Relaxed structures: MgLaNi2As2

In MgLaNi2As2, one Mg atom in 4 was replaced by Cd, In or Pb. All runs used one cell of 24 atoms, in which the atoms and the lattice relaxed.

MgLaNi2As2 (C2/m), relaxed in r2SCAN:
{"group": "C2/m", "cell": {"a": 7.149, "b": 4.127, "c": 7.044, "beta": 90.02}, "sites": [["As", "4i", 0.1667, 0.5, 0.7174], ["La", "2a", 0, 0, 0], ["Mg", "2c", 0, 0, 0.5], ["Ni", "4i", 0.1666, 0.5, 0.3334]]}

MgLaNi2As2 (C2/m), relaxed in PBEsol:
{"group": "C2/m", "cell": {"a": 7.117, "b": 4.107, "c": 6.928, "beta": 90.02}, "sites": [["As", "4i", 0.1667, 0.5, 0.7195], ["La", "2a", 0, 0, 0], ["Mg", "2c", 0, 0, 0.5], ["Ni", "4i", 0.1667, 0.5, 0.3333]]}

Cd substituting for Mg in MgLaNi2As2 (C2/m), 1 in 4, relaxed in r2SCAN:
{"group": "C2/m", "cell": {"a": 14.262, "b": 8.251, "c": 10.095, "beta": 134.89}, "sites": [["As", "4i", 0.2181, 0.5, 0.6611], ["As", "4i", 0.2253, 0, 0.667], ["As", "8j", 0.0273, 0.2545, 0.8308], ["Cd", "2a", 0, 0, 0], ["La", "4h", 0, 0.2482, 0.5], ["La", "4i", 0.2487, 0, 0.9988], ["Mg", "2b", 0, 0.5, 0], ["Mg", "4f", 0.25, 0.25, 0.5], ["Ni", "4i", 0.0792, 0, 0.3328], ["Ni", "4i", 0.084, 0.5, 0.3334], ["Ni", "8j", 0.1692, 0.2496, 0.1664]]}

Cd substituting for Mg in MgLaNi2As2 (C2/m), 1 in 4, relaxed in PBEsol:
{"group": "C2/m", "cell": {"a": 13.967, "b": 8.221, "c": 9.974, "beta": 134.41}, "sites": [["As", "4i", 0.2179, 0.5, 0.6616], ["As", "4i", 0.224, 0, 0.667], ["As", "8j", 0.028, 0.254, 0.831], ["Cd", "2a", 0, 0, 0], ["La", "4h", 0, 0.2482, 0.5], ["La", "4i", 0.2486, 0, 0.9988], ["Mg", "2b", 0, 0.5, 0], ["Mg", "4f", 0.25, 0.25, 0.5], ["Ni", "4i", 0.0809, 0, 0.3331], ["Ni", "4i", 0.084, 0.5, 0.3333], ["Ni", "8j", 0.1684, 0.2498, 0.1666]]}

In substituting for Mg in MgLaNi2As2 (C2/m), 1 in 4, relaxed in r2SCAN:
{"group": "C2/m", "cell": {"a": 14.294, "b": 8.248, "c": 10.111, "beta": 134.95}, "sites": [["As", "4i", 0.2149, 0, 0.2703], ["As", "4i", 0.2253, 0.5, 0.2837], ["As", "8j", 0.0288, 0.2443, 0.7275], ["In", "2d", 0, 0.5, 0.5], ["La", "4g", 0, 0.2529, 0], ["La", "4i", 0.2486, 0.5, 0.9992], ["Mg", "2c", 0, 0, 0.5], ["Mg", "4f", 0.25, 0.25, 0.5], ["Ni", "4i", 0.0777, 0.5, 0.3269], ["Ni", "4i", 0.0855, 0, 0.3374], ["Ni", "8j", 0.1672, 0.2539, 0.67]]}

In substituting for Mg in MgLaNi2As2 (C2/m), 1 in 4, relaxed in PBEsol:
{"group": "C2/m", "cell": {"a": 14.027, "b": 8.219, "c": 9.993, "beta": 134.56}, "sites": [["As", "4i", 0.2143, 0.5, 0.6598], ["As", "4i", 0.2242, 0, 0.6669], ["As", "8j", 0.0296, 0.2554, 0.8302], ["In", "2a", 0, 0, 0], ["La", "4h", 0, 0.2469, 0.5], ["La", "4i", 0.2485, 0, 0.9979], ["Mg", "2b", 0, 0.5, 0], ["Mg", "4f", 0.25, 0.25, 0.5], ["Ni", "4i", 0.0792, 0, 0.3294], ["Ni", "4i", 0.0853, 0.5, 0.3336], ["Ni", "8j", 0.1672, 0.247, 0.1649]]}

Pb substituting for Mg in MgLaNi2As2 (C2/m), 1 in 4, relaxed in r2SCAN:
24
Lattice="-4.0662 0.0106 -7.7748 4.0662 0.0106 -7.7748 4.0662 -7.0471 0.0095" pbc="T T T"
Mg 2.15 -3.431 -11.661
Pb -0.009 0.003 -11.719
As -0.009 -4.688 -10.176
Ni 2.021 -5.861 -9.974
Ni 6.094 -5.861 -9.974
Ni -0.009 -2.352 -9.962
Ni 4.058 -2.342 -9.911
As 4.058 -4.638 -9.769
As -2.086 -1.193 -9.792
As 2.068 -1.193 -9.792
La -0.009 -7.001 -7.786
La -2.011 -3.526 -7.781
La 1.994 -3.526 -7.781
La -0.009 0.007 -7.765
As 2.091 -5.82 -5.764
As 6.024 -5.82 -5.764
As 4.058 -2.42 -5.815
As -0.009 -2.333 -5.722
Ni -0.009 -4.691 -5.622
Ni -2.053 -1.157 -5.607
Ni 2.035 -1.157 -5.607
Ni 4.058 -4.682 -5.028
Mg 1.899 -3.441 -3.886
Mg -0.009 -0.141 -3.887

Pb substituting for Mg in MgLaNi2As2 (C2/m), 1 in 4, relaxed in PBEsol:
24
Lattice="-4.0527 0.0037 -7.5685 4.0527 0.0037 -7.5685 4.0527 -7.0231 0.0031" pbc="T T T"
Mg 2.13 -3.409 -11.351
Pb -0.009 -0.041 -11.401
As -0.009 -4.676 -9.867
Ni 2.02 -5.849 -9.799
Ni 6.069 -5.849 -9.799
Ni -0.009 -2.345 -9.721
Ni 4.044 -2.336 -9.664
As 4.044 -4.63 -9.522
As -2.078 -1.19 -9.495
As 2.061 -1.19 -9.495
La -0.009 -6.971 -7.572
La 4.044 -7.012 -7.564
La -1.999 -3.534 -7.583
La 1.982 -3.534 -7.583
As 4.044 -2.427 -5.68
As 2.087 -5.808 -5.588
As 6.001 -5.808 -5.588
As -0.009 -2.332 -5.594
Ni -2.048 -1.163 -5.454
Ni 2.031 -1.163 -5.454
Ni -0.009 -4.684 -5.428
Ni 4.044 -4.671 -4.892
Mg 1.905 -3.413 -3.782
Mg -0.009 -0.152 -3.786
